Relaxed structures: PbSn5Te6

Films of PbSn5Te6 with (010) faces were cut to different thicknesses. Each has the bulk's composition, and bare surfaces. Indices refer to the conventional cell of the ordered crystal (C2/m). On the cubic axes of the simpler crystal in which Sn and Pb aren't told apart, (010) is of the type {110}. The in-plane lattice was held at the bulk's, and all atoms relaxed.

The (010) surface of PbSn5Te6 (C2/m), 6.7 Å film, relaxed in r2SCAN:
12
Lattice="7.8398 -0.0045 0 -2.6071 7.3936 0 0 0 17.5314" pbc="T T F"
Sn 0 0 6.642
Te 5.183 1.782 6.573
Sn 2.616 3.695 6.642
Te 0.049 5.607 6.573
Sn 3.92 -0.002 8.766
Te 1.334 1.829 8.766
Pb -1.304 3.697 8.766
Te 3.898 5.56 8.766
Sn 0 0 10.889
Sn 2.616 3.695 10.889
Te 5.183 1.782 10.958
Te 0.049 5.607 10.958

The (010) surface of PbSn5Te6 (C2/m), 6.7 Å film, relaxed in PBEsol:
12
Lattice="7.7343 -0.003 0 -2.5706 7.2924 0 0 0 17.5314" pbc="T T F"
Te 5.115 1.76 6.59
Te 0.049 5.53 6.59
Sn 0 0 6.666
Sn 2.582 3.645 6.666
Sn 3.867 -0.002 8.766
Te 1.316 1.804 8.766
Pb -1.285 3.646 8.766
Te 3.847 5.485 8.766
Sn 0 0 10.866
Te 5.115 1.76 10.941
Sn 2.582 3.645 10.866
Te 0.049 5.53 10.941

The (010) surface of PbSn5Te6 (C2/m), 13.4 Å film, relaxed in r2SCAN:
24
Lattice="7.8396 -0.0046 0 -2.6071 7.3939 0 0 0 24.2264" pbc="T T F"
Te 5.193 1.794 6.302
Te 0.039 5.595 6.302
Sn 0 0 6.59
Sn 2.616 3.695 6.588
Sn 3.92 -0.002 8.275
Pb -1.304 3.697 8.318
Te 1.332 1.832 8.549
Te 3.9 5.557 8.549
Te 5.227 1.85 11.025
Te 0.005 5.539 11.025
Sn 0 0 11.215
Sn 2.616 3.695 11.218
Sn 3.92 -0.002 13.009
Sn -1.304 3.697 13.011
Te 1.309 1.843 13.202
Te 3.923 5.547 13.202
Te 5.204 1.86 15.678
Te 0.028 5.529 15.678
Pb 0 0 15.908
Sn 2.616 3.695 15.952
Sn 3.92 -0.002 17.638
Sn -1.304 3.697 17.636
Te 1.343 1.898 17.924
Te 3.89 5.491 17.924

The (010) surface of PbSn5Te6 (C2/m), 13.4 Å film, relaxed in PBEsol:
24
Lattice="7.7343 -0.003 0 -2.5706 7.2924 0 0 0 24.2264" pbc="T T F"
Te 5.118 1.765 6.411
Te 0.046 5.524 6.411
Sn 0 0 6.764
Sn 2.582 3.645 6.772
Sn 3.867 -0.002 8.424
Pb -1.285 3.646 8.428
Te 1.313 1.802 8.748
Te 3.851 5.488 8.748
Te 5.152 1.814 10.977
Te 0.012 5.475 10.977
Sn 0 0 11.241
Sn 2.582 3.645 11.225
Sn 3.867 -0.002 13.001
Sn -1.285 3.646 12.986
Te 1.297 1.829 13.25
Te 3.866 5.46 13.25
Te 5.136 1.842 15.478
Te 0.027 5.448 15.478
Pb 0 0 15.799
Sn 2.582 3.645 15.803
Sn 3.867 -0.002 17.454
Sn -1.285 3.646 17.462
Te 1.331 1.878 17.815
Te 3.833 5.411 17.815

The (010) surface of PbSn5Te6 (C2/m), 20.1 Å film, relaxed in r2SCAN:
36
Lattice="7.8396 -0.0046 0 -2.6071 7.3939 0 0 0 30.9215" pbc="T T F"
Te 5.192 1.797 6.347
Te 0.041 5.592 6.347
Sn 0 0 6.573
Sn 2.616 3.695 6.582
Sn 3.92 -0.002 8.353
Pb -1.304 3.697 8.411
Te 1.328 1.825 8.559
Te 3.904 5.564 8.559
Te 5.229 1.838 10.99
Sn 2.616 3.695 11.034
Te 0.003 5.551 10.99
Sn 0 0 11.056
Te 1.324 1.868 13.146
Sn -1.304 3.697 13.103
Te 3.908 5.521 13.146
Sn 3.92 -0.002 13.152
Pb 0 0 15.461
Te 5.193 1.869 15.461
Sn 2.616 3.695 15.461
Te 0.04 5.521 15.461
Sn 3.92 -0.002 17.769
Te 1.324 1.868 17.776
Sn -1.304 3.697 17.819
Te 3.908 5.521 17.776
Sn 0 0 19.865
Te 5.229 1.838 19.931
Sn 2.616 3.695 19.887
Te 0.003 5.551 19.931
Te 1.328 1.825 22.363
Te 3.904 5.564 22.363
Pb -1.304 3.697 22.511
Sn 3.92 -0.002 22.569
Sn 0 0 24.348
Sn 2.616 3.695 24.339
Te 5.192 1.797 24.575
Te 0.041 5.592 24.575

The (010) surface of PbSn5Te6 (C2/m), 20.1 Å film, relaxed in PBEsol:
36
Lattice="7.7343 -0.003 0 -2.5706 7.2924 0 0 0 30.9215" pbc="T T F"
Te 5.119 1.769 6.477
Te 0.044 5.52 6.477
Sn 0 0 6.729
Sn 2.582 3.645 6.742
Sn 3.867 -0.002 8.52
Pb -1.285 3.646 8.535
Te 1.311 1.798 8.729
Te 3.853 5.492 8.729
Te 5.151 1.803 11.024
Te 0.013 5.486 11.024
Sn 0 0 11.107
Sn 2.582 3.645 11.078
Sn -1.285 3.646 13.148
Sn 3.867 -0.002 13.188
Te 1.308 1.846 13.196
Te 3.856 5.444 13.196
Pb 0 0 15.461
Te 5.133 1.855 15.461
Sn 2.582 3.645 15.461
Te 0.031 5.434 15.461
Sn 3.867 -0.002 17.733
Te 1.308 1.846 17.726
Te 3.856 5.444 17.726
Sn -1.285 3.646 17.774
Sn 0 0 19.814
Sn 2.582 3.645 19.844
Te 5.151 1.803 19.898
Te 0.013 5.486 19.898
Te 1.311 1.798 22.193
Te 3.853 5.492 22.193
Sn 3.867 -0.002 22.402
Pb -1.285 3.646 22.387
Sn 0 0 24.193
Sn 2.582 3.645 24.179
Te 5.119 1.769 24.444
Te 0.044 5.52 24.444
